Relaxed structures: ScNbGa2Sb2

Biaxial strain was applied to ScNbGa2Sb2 in the (001) plane. Positive strain is tensile. Indices refer to the conventional cell of the ordered crystal (Amm2). The atoms and the rest of the lattice relaxed, so that the only stress is the imposed one.

ScNbGa2Sb2 (Amm2), +0.8% biaxial strain in the (001) plane, relaxed in PBEsol (VASP):
{"group": "Amm2", "cell": {"a": 3.963, "b": 3.973, "c": 14.91}, "sites": [["Ga", "2a", 0, 0, 0.425], ["Ga", "2a", 0, 0, 0.7519], ["Nb", "2a", 0, 0, 0.1112], ["Sb", "2b", 0.5, 0, 0.253], ["Sb", "2b", 0.5, 0, 0.5566], ["Sc", "2b", 0.5, 0, 0.9023]]}

ScNbGa2Sb2 (Amm2), +1.6% biaxial strain in the (001) plane, relaxed in PBEsol (VASP):
{"group": "Amm2", "cell": {"a": 3.994, "b": 4.004, "c": 14.82}, "sites": [["Ga", "2a", 0, 0, 0.4251], ["Ga", "2a", 0, 0, 0.7519], ["Nb", "2a", 0, 0, 0.1107], ["Sb", "2b", 0.5, 0, 0.2527], ["Sb", "2b", 0.5, 0, 0.5571], ["Sc", "2b", 0.5, 0, 0.9026]]}

ScNbGa2Sb2 (Amm2), +2.4% biaxial strain in the (001) plane, relaxed in PBEsol (VASP):
{"group": "Amm2", "cell": {"a": 4.026, "b": 4.036, "c": 14.732}, "sites": [["Ga", "2a", 0, 0, 0.4252], ["Ga", "2a", 0, 0, 0.7519], ["Nb", "2a", 0, 0, 0.1101], ["Sb", "2b", 0.5, 0, 0.2524], ["Sb", "2b", 0.5, 0, 0.5575], ["Sc", "2b", 0.5, 0, 0.9029]]}

ScNbGa2Sb2 (Amm2), +2.4% biaxial strain in the (001) plane, other dimensions held, relaxed in PBEsol (VASP):
{"group": "Amm2", "cell": {"a": 4.026, "b": 4.036, "c": 15.007}, "sites": [["Ga", "2a", 0, 0, 0.4257], ["Ga", "2a", 0, 0, 0.7514], ["Nb", "2a", 0, 0, 0.1115], ["Sb", "2b", 0.5, 0, 0.2523], ["Sb", "2b", 0.5, 0, 0.557], ["Sc", "2b", 0.5, 0, 0.9021]]}
